Tetragonal VMn7C2 from first principles

VMn7C2 was built from VMn7N2 (P4/mmm; itself made from Mn4N by substitution) by replacing N by C.

We optimised the atoms and lattice with plane-wave LDA, keeping the symmetry. For comparison we relaxed it with the machine-learned potential MACE-MPA-0.

Computing times, on virtual CPUs of a shared Intel Xeon (Granite Rapids) server
Method | k-points | One run
LDA | 7×7×9 | 96 s on 4 CPUs
MACE-MPA-0 | n/a | under 1 s on 1 CPU
One run is the wall time to compute the 10-atom cell from scratch, at fixed geometry with those k-points, plus any analysis of its bands, orbitals and charges, which differs between methods.

The formation energy's elemental references include diamond-cubic C and antiferromagnetic fcc Mn. Bulk VMn7C2 was computed with parallel spins. At its relaxed geometry under LDA, the lower of two antiparallel starts ends about 50 meV per magnetic atom higher, and no other order was tried.

The crystal is tetragonal (P4/mmm). Its primitive cell in POSCAR format:
VMn7C2
1.0
5.1827 0 0
0 5.1827 0
0 0 3.772
C V Mn
2 1 7
Direct
0 0 0.5
0.5 0.5 0.5
0 0 0
0 0.5 0
0.7482 0.7482 0.5
0.2518 0.7482 0.5
0.5 0 0
0.2518 0.2518 0.5
0.5 0.5 0
0.7482 0.2518 0.5

Property | Method and value
Formation energy (eV/atom) | MACE-MPA-0 gives −0.062
Volume per atom (Å³) | MACE-MPA-0 gives 10.98
Bulk modulus (GPa) | MACE-MPA-0 gives 155

At 0 K, MACE-MPA-0 finds it unstable, with imaginary vibration in a supercell of 80 atoms (down to 36i cm⁻¹).